Computed properties of Mg3CuNi2In3 (P-62m)

Mg3CuNi2In3 was built from Mg3IrNi2In3 (P-62m) by replacing Ir by Cu.

We optimised the atoms and lattice with plane-wave r2SCAN in our DFT code, keeping the symmetry. For comparison we relaxed it with PBEsol (our DFT code), the machine-learned potential MACE-MPA-0 and optPBE-vdW (VASP).

Computing times, on virtual CPUs of a shared AMD EPYC server
Method | k-points | One run
r2SCAN (our DFT code) | 5×5×10 | 66 s on 1 CPU
r2SCAN (VASP) | 5×5×10 | not given
PBEsol (our DFT code) | 5×5×10 | 35 s on 1 CPU
optPBE-vdW (VASP) | 5×5×10 | not given
r2SCAN+rVV10 (our DFT code) | 5×5×10 | 72 s on 2 CPUs
HSE06 (our DFT code) | 5×5×10 | 68 s on 6 CPUs
MACE-MPA-0 | n/a | under 1 s on 1 CPU
PBEsol+DMFT (w2dynamics) | 12×6×6 | not given
One run is the wall time to compute the 9-atom cell from scratch, at fixed geometry with those k-points, plus any analysis of its bands, orbitals and charges, which differs between methods. DMFT's k-points and times are for primitive cells, which can have fewer atoms, and one run covers its bands and all the iterations of its loop.

The properties listed below are for a state with no moment on Ni. optPBE-vdW is a nonlocal van der Waals functional whose exchange was fitted to molecular dimers. The density of states is a broadened average over interpolated bands, and can be 20% or more from the value at the Fermi level itself.

The crystal is hexagonal, P-62m (No. 189), with a = 7.430 Å, c = 3.192 Å. Its sites are Mg 3f (0, 0.7231, 0); Ni 2c (1/3, 2/3, 0); In 3g (0, 0.3849, 1/2); Cu 1b (0, 0, 1/2).

Property | r2SCAN | PBEsol | MACE-MPA-0 | optPBE-vdW
Formation energy (eV/atom) | −0.105 | −0.111 | −0.100 | −0.109
Volume per atom (Å³) | 16.95 | 16.74 | 17.65 | 17.76
Bulk modulus (GPa) | n/a | 82 | 67 | n/a
Density of states at E_F (states/eV per atom) | 0.31 | 0.33 | n/a | 0.35
Shear modulus (GPa) | n/a | 35 | 28 | n/a
Debye temperature from elasticity (K) | n/a | 300 | 271 | n/a
Highest phonon at Γ (cm⁻¹) | n/a | 286 | 252 | n/a

It has no band gap in r2SCAN. It has none in HSE06 either. Dynamical mean-field theory (PBEsol+DMFT in w2dynamics; U = 8.5 eV and J = 0.93 eV on Ni d) describes the paramagnet at 600 K. Such results depend on U and J. The paramagnet is a Fermi liquid. It has a mass enhancement of 1.1 and no large unscreened d moment.

At 0 K, PBEsol finds an imaginary vibration in a supercell of 144 atoms, which may only come from too few k-points.